Relaxed structures: Pt3Se4

In Pt3Se4, every Pt atom was replaced by Ni, Ru or Ir. Each began in the structure of Pt3Se4, and the atoms and the lattice relaxed within its symmetry.

Pt3Se4 (R-3m), relaxed in r2SCAN+rVV10 (VASP):
{"group": "R-3m", "cell": {"a": 3.747, "c": 34.696}, "sites": [["Pt", "3a", 0, 0, 0], ["Pt", "6c", 0, 0, 0.1436], ["Se", "6c", 0, 0, 0.2961], ["Se", "6c", 0, 0, 0.4443]]}

Ni3Se4 (R-3m), relaxed in rev-vdW-DF2 (VASP):
{"group": "R-3m", "cell": {"a": 3.569, "c": 32.657}, "sites": [["Ni", "3a", 0, 0, 0], ["Ni", "6c", 0, 0, 0.1465], ["Se", "6c", 0, 0, 0.296], ["Se", "6c", 0, 0, 0.4477]]}

Ir3Se4 (R-3m), unstable to distortion according to a learned potential, relaxed in r2SCAN+rVV10 (VASP):
{"group": "R-3m", "cell": {"a": 3.662, "c": 36.152}, "sites": [["Ir", "3a", 0, 0, 0], ["Ir", "6c", 0, 0, 0.1401], ["Se", "6c", 0, 0, 0.2971], ["Se", "6c", 0, 0, 0.4443]]}

Ni3Se4 (R-3m), held on the lattice of Pt3Se4, relaxed in rev-vdW-DF2 (VASP):
{"group": "R-3m", "cell": {"a": 3.772, "c": 34.247}, "sites": [["Ni", "3a", 0, 0, 0], ["Ni", "6c", 0, 0, 0.1474], ["Se", "6c", 0, 0, 0.2994], ["Se", "6c", 0, 0, 0.4526]]}

Ni3Se4 (R-3m), held on the lattice of Pt3Se4, relaxed in r2SCAN+rVV10 (VASP):
{"group": "R-3m", "cell": {"a": 3.747, "c": 34.703}, "sites": [["Ni", "3a", 0, 0, 0], ["Ni", "6c", 0, 0, 0.1478], ["Se", "6c", 0, 0, 0.2998], ["Se", "6c", 0, 0, 0.4538]]}
